Relaxed structures: Na4IrO4

A uniaxial stress strained Na4IrO4 along [110]. Positive strain is tensile. Indices refer to the conventional cell of the ordered crystal (I4/m). The atoms and the rest of the lattice relaxed, so that the only stress is the imposed one.

Na4IrO4 (I4/m), spin-polarized, relaxed in LDA (SIESTA):
{"group": "I4/m", "cell": {"a": 6.979, "c": 4.631}, "sites": [["Ir", "2a", 0, 0, 0], ["Na", "8h", 0.0886, 0.3018, 0.5], ["O", "8h", 0.0862, 0.2587, 0]]}

Na4IrO4 (I4/m), -1.2% uniaxial strain along [110], spin-polarized, relaxed in PBE (VASP):
{"group": "C2/m", "cell": {"a": 10.146, "b": 4.783, "c": 7.202, "beta": 134.54}, "sites": [["Ir", "2a", 0, 0, 0], ["Na", "4i", 0.0937, 0.5, 0.7924], ["Na", "4i", 0.1963, 0, 0.6029], ["O", "4i", 0.084, 0, 0.8277], ["O", "4i", 0.246, 0.5, 0.6636]]}

Na4IrO4 (I4/m), -1.2% uniaxial strain along [110], spin-polarized, relaxed in LDA (SIESTA):
{"group": "C2/m", "cell": {"a": 9.752, "b": 4.643, "c": 6.943, "beta": 134.58}, "sites": [["Ir", "2a", 0, 0, 0], ["Na", "4i", 0.0869, 0.5, 0.7865], ["Na", "4i", 0.1974, 0, 0.6093], ["O", "4i", 0.088, 0, 0.8276], ["O", "4i", 0.241, 0.5, 0.655]]}

Na4IrO4 (I4/m), -2.4% uniaxial strain along [110], spin-polarized, relaxed in PBE (VASP):
{"group": "C2/m", "cell": {"a": 10.023, "b": 4.804, "c": 7.152, "beta": 134.12}, "sites": [["Ir", "2a", 0, 0, 0], ["Na", "4i", 0.0917, 0.5, 0.7917], ["Na", "4i", 0.1954, 0, 0.6037], ["O", "4i", 0.0859, 0, 0.8275], ["O", "4i", 0.2457, 0.5, 0.6631]]}

Na4IrO4 (I4/m), -2.4% uniaxial strain along [110], spin-polarized, relaxed in LDA (SIESTA):
{"group": "C2/m", "cell": {"a": 9.633, "b": 4.655, "c": 6.912, "beta": 134.17}, "sites": [["Ir", "2a", 0, 0, 0], ["Na", "4i", 0.0853, 0.5, 0.7863], ["Na", "4i", 0.1966, 0, 0.6088], ["O", "4i", 0.0898, 0, 0.8278], ["O", "4i", 0.2406, 0.5, 0.655]]}

Na4IrO4 (I4/m), -3.6% uniaxial strain along [110], spin-polarized, relaxed in PBE (VASP):
{"group": "C2/m", "cell": {"a": 9.9, "b": 4.823, "c": 7.111, "beta": 133.72}, "sites": [["Ir", "2a", 0, 0, 0], ["Na", "4i", 0.0897, 0.5, 0.7911], ["Na", "4i", 0.1946, 0, 0.604], ["O", "4i", 0.0878, 0, 0.8275], ["O", "4i", 0.2453, 0.5, 0.6627]]}

Na4IrO4 (I4/m), -3.6% uniaxial strain along [110], spin-polarized, relaxed in LDA (SIESTA):
{"group": "C2/m", "cell": {"a": 9.515, "b": 4.667, "c": 6.877, "beta": 133.7}, "sites": [["Ir", "2a", 0, 0, 0], ["Na", "4i", 0.0879, 0.5, 0.3921], ["Na", "4i", 0.2025, 0, 0.7861], ["O", "4i", 0.0852, 0, 0.3449], ["O", "4i", 0.2366, 0.5, 0.8283]]}

Na4IrO4 (I4/m), -3.6% uniaxial strain along [110], other dimensions held, spin-polarized, relaxed in PBE (VASP):
{"group": "C2/m", "cell": {"a": 9.9, "b": 4.762, "c": 7.132, "beta": 133.95}, "sites": [["Ir", "2a", 0, 0, 0], ["Na", "4i", 0.0892, 0.5, 0.7904], ["Na", "4i", 0.195, 0, 0.6042], ["O", "4i", 0.0876, 0, 0.8281], ["O", "4i", 0.2445, 0.5, 0.662]]}

Na4IrO4 (I4/m), -3.6% uniaxial strain along [110], other dimensions held, spin-polarized, relaxed in LDA (SIESTA):
{"group": "C2/m", "cell": {"a": 9.515, "b": 4.631, "c": 6.855, "beta": 133.95}, "sites": [["Ir", "2a", 0, 0, 0], ["Na", "4i", 0.0831, 0.5, 0.7853], ["Na", "4i", 0.1967, 0, 0.6097], ["O", "4i", 0.0914, 0, 0.8275], ["O", "4i", 0.2393, 0.5, 0.6534]]}
